Relaxed structures: ZnS

In ZnS, one S atom in 16 (site 2 of 2) was replaced by P or Se. All runs used one cell of 32 atoms, in which the atoms and the lattice relaxed.

P substituting for S (site 2 of 2) in ZnS (P63mc), 1 in 16, relaxed in LDA (Quantum ESPRESSO):
{"group": "P3m1", "cell": {"a": 7.456, "c": 12.327}, "sites": [["P", "1a", 0, 0, 0.6843], ["S", "1a", 0, 0, 0.1864], ["S", "1b", "1/3", "2/3", 0.9368], ["S", "1c", "2/3", "1/3", 0.4375], ["S", "3d", 0.167, 0.3339, 0.4355], ["S", "3d", 0.3349, 0.1674, 0.9382], ["S", "3d", 0.5002, 0.0003, 0.1868], ["S", "3d", 0.5005, 0.001, 0.6869], ["Zn", "1a", 0, 0, 0.0004], ["Zn", "1a", 0, 0, 0.5018], ["Zn", "1b", "1/3", "2/3", 0.75], ["Zn", "1c", "2/3", "1/3", 0.2508], ["Zn", "3d", 0.0005, 0.5003, 0.0014], ["Zn", "3d", 0.0011, 0.5005, 0.5001], ["Zn", "3d", 0.1669, 0.3338, 0.2499], ["Zn", "3d", 0.3291, 0.1645, 0.7519]]}

Se substituting for S (site 2 of 2) in ZnS (P63mc), 1 in 16, relaxed in LDA (Quantum ESPRESSO):
{"group": "P3m1", "cell": {"a": 7.506, "c": 12.296}, "sites": [["S", "1a", 0, 0, 0.1868], ["S", "1b", "1/3", "2/3", 0.9383], ["S", "1c", "2/3", "1/3", 0.4377], ["S", "3d", 0.0009, 0.5005, 0.6871], ["S", "3d", 0.1679, 0.3358, 0.4359], ["S", "3d", 0.3346, 0.1673, 0.9392], ["S", "3d", 0.5002, 0.0004, 0.1875], ["Se", "1a", 0, 0, 0.6859], ["Zn", "1a", 0, 0, 0.4918], ["Zn", "1a", 0, 0, 0.9997], ["Zn", "1b", "1/3", "2/3", 0.7511], ["Zn", "1c", "2/3", "1/3", 0.2504], ["Zn", "3d", 0.0003, 0.5002, 0.0013], ["Zn", "3d", 0.167, 0.3339, 0.2491], ["Zn", "3d", 0.3429, 0.1715, 0.7527], ["Zn", "3d", 0.5002, 0.0003, 0.5001]]}
